Relaxed structures: La2PtAu

In La2PtAu, every Pt atom was replaced by Rh or Ag. Each began in the structure of La2PtAu, and the atoms and the lattice relaxed within its symmetry.

La2PtAu (R3m), relaxed in PBEsol (our DFT code):
{"group": "R3m", "cell": {"a": 4.214, "c": 21.572}, "sites": [["Au", "3a", 0, 0, 0.5745], ["La", "3a", 0, 0, 0.818], ["La", "3a", 0, 0, 0.9995], ["Pt", "3a", 0, 0, 0.4097]]}

La2PtAu (R3m), relaxed in LDA+SOC (VASP):
{"group": "R3m", "cell": {"a": 4.175, "c": 21.338}, "sites": [["Au", "3a", 0, 0, 0.4256], ["La", "3a", 0, 0, 0.0009], ["La", "3a", 0, 0, 0.1816], ["Pt", "3a", 0, 0, 0.5903]]}

La2PtAu (R3m), relaxed in LAK (VASP):
{"group": "R3m", "cell": {"a": 4.368, "c": 22.429}, "sites": [["Au", "3a", 0, 0, 0.4248], ["La", "3a", 0, 0, 0.184], ["La", "3a", 0, 0, 0.999], ["Pt", "3a", 0, 0, 0.5907]]}

La2PtAu (R3m), relaxed in MS-PBEl (VASP):
{"group": "R3m", "cell": {"a": 4.26, "c": 21.766}, "sites": [["Au", "3a", 0, 0, 0.5741], ["La", "3a", 0, 0, 0.8175], ["La", "3a", 0, 0, 0.9999], ["Pt", "3a", 0, 0, 0.4101]]}

La2PtAu (R3m), relaxed in HSE06 (our DFT code):
{"group": "R3m", "cell": {"a": 4.279, "c": 21.975}, "sites": [["Au", "3a", 0, 0, 0.5746], ["La", "3a", 0, 0, 0.0002], ["La", "3a", 0, 0, 0.817], ["Pt", "3a", 0, 0, 0.4098]]}

La2PtAu (R3m), relaxed in WC (SIESTA):
{"group": "R3m", "cell": {"a": 4.212, "c": 21.671}, "sites": [["Au", "3a", 0, 0, 0.574], ["La", "3a", 0, 0, 0.8179], ["La", "3a", 0, 0, 0.9996], ["Pt", "3a", 0, 0, 0.4101]]}

La2RhAu (R3m), relaxed in PBEsol (our DFT code):
{"group": "R3m", "cell": {"a": 4.123, "c": 21.764}, "sites": [["Au", "3a", 0, 0, 0.4255], ["La", "3a", 0, 0, 0.1849], ["La", "3a", 0, 0, 0.9973], ["Rh", "3a", 0, 0, 0.5907]]}

La2RhAu (R3m), relaxed in LDA+SOC (VASP):
{"group": "R3m", "cell": {"a": 4.085, "c": 21.479}, "sites": [["Au", "3a", 0, 0, 0.5745], ["La", "3a", 0, 0, 0.002], ["La", "3a", 0, 0, 0.8159], ["Rh", "3a", 0, 0, 0.4092]]}

La2RhAu (R3m), relaxed in LAK (VASP):
{"group": "R3m", "cell": {"a": 4.286, "c": 22.742}, "sites": [["Au", "3a", 0, 0, 0.4253], ["La", "3a", 0, 0, 0.187], ["La", "3a", 0, 0, 0.9956], ["Rh", "3a", 0, 0, 0.5906]]}

La2RhAu (R3m), relaxed in MS-PBEl (VASP):
{"group": "R3m", "cell": {"a": 4.18, "c": 21.971}, "sites": [["Au", "3a", 0, 0, 0.4261], ["La", "3a", 0, 0, 0.1854], ["La", "3a", 0, 0, 0.9969], ["Rh", "3a", 0, 0, 0.59]]}

La2RhAu (R3m), relaxed in HSE06 (our DFT code):
{"group": "R3m", "cell": {"a": 4.178, "c": 22.211}, "sites": [["Au", "3a", 0, 0, 0.5742], ["La", "3a", 0, 0, 0.0037], ["La", "3a", 0, 0, 0.8141], ["Rh", "3a", 0, 0, 0.4096]]}

La2RhAu (R3m), relaxed in WC (SIESTA):
{"group": "R3m", "cell": {"a": 4.134, "c": 21.82}, "sites": [["Au", "3a", 0, 0, 0.4262], ["La", "3a", 0, 0, 0.1848], ["La", "3a", 0, 0, 0.9975], ["Rh", "3a", 0, 0, 0.59]]}

La2AgAu (R3m), relaxed in PBEsol (our DFT code):
{"group": "R3m", "cell": {"a": 4.164, "c": 23.399}, "sites": [["Ag", "3a", 0, 0, 0.5909], ["Au", "3a", 0, 0, 0.4247], ["La", "3a", 0, 0, 0.0091], ["La", "3a", 0, 0, 0.1737]]}

La2AgAu (R3m), relaxed in LAK (VASP):
{"group": "R3m", "cell": {"a": 4.296, "c": 24.786}, "sites": [["Ag", "3a", 0, 0, 0.591], ["Au", "3a", 0, 0, 0.4246], ["La", "3a", 0, 0, 0.0101], ["La", "3a", 0, 0, 0.1727]]}

La2AgAu (R3m), relaxed in HSE06 (our DFT code):
{"group": "R3m", "cell": {"a": 4.184, "c": 24.606}, "sites": [["Ag", "3a", 0, 0, 0.5906], ["Au", "3a", 0, 0, 0.4248], ["La", "3a", 0, 0, 0.0112], ["La", "3a", 0, 0, 0.1718]]}

La2AgAu (R3m), relaxed in WC (SIESTA):
{"group": "R3m", "cell": {"a": 4.17, "c": 23.398}, "sites": [["Ag", "3a", 0, 0, 0.4093], ["Au", "3a", 0, 0, 0.5753], ["La", "3a", 0, 0, 0.8254], ["La", "3a", 0, 0, 0.9916]]}
